Relaxed structures: NbO

Hydrostatic pressure was applied to NbO. The atoms and the lattice relaxed at each pressure.

NbO (Pm-3m), relaxed in rev-vdW-DF2 (CP2K):
{"group": "Pm-3m", "cell": {"a": 4.219}, "sites": [["Nb", "3c", 0, 0.5, 0.5], ["O", "3d", 0, 0, 0.5]]}

NbO (Pm-3m), at 1.5 GPa, relaxed in PBEsol (VASP):
{"group": "Pm-3m", "cell": {"a": 4.18}, "sites": [["Nb", "3c", 0, 0.5, 0.5], ["O", "3d", 0, 0, 0.5]]}

NbO (Pm-3m), at 1.5 GPa, relaxed in LDA (GPAW):
{"group": "Pm-3m", "cell": {"a": 4.14}, "sites": [["Nb", "3c", 0, 0.5, 0.5], ["O", "3d", 0, 0, 0.5]]}

NbO (Pm-3m), at 3 GPa, relaxed in PBEsol (VASP):
{"group": "Pm-3m", "cell": {"a": 4.173}, "sites": [["Nb", "3c", 0, 0.5, 0.5], ["O", "3d", 0, 0, 0.5]]}

NbO (Pm-3m), at 3 GPa, relaxed in LDA (GPAW):
{"group": "Pm-3m", "cell": {"a": 4.133}, "sites": [["Nb", "3c", 0, 0.5, 0.5], ["O", "3d", 0, 0, 0.5]]}

NbO (Pm-3m), at 6 GPa, relaxed in PBEsol (VASP):
{"group": "Pm-3m", "cell": {"a": 4.158}, "sites": [["Nb", "3c", 0, 0.5, 0.5], ["O", "3d", 0, 0, 0.5]]}

NbO (Pm-3m), at 6 GPa, relaxed in LDA (GPAW):
{"group": "Pm-3m", "cell": {"a": 4.119}, "sites": [["Nb", "3c", 0, 0.5, 0.5], ["O", "3d", 0, 0, 0.5]]}

NbO (Pm-3m), at 6 GPa, relaxed in rev-vdW-DF2 (CP2K):
{"group": "Pm-3m", "cell": {"a": 4.187}, "sites": [["Nb", "3c", 0, 0.5, 0.5], ["O", "3d", 0, 0, 0.5]]}
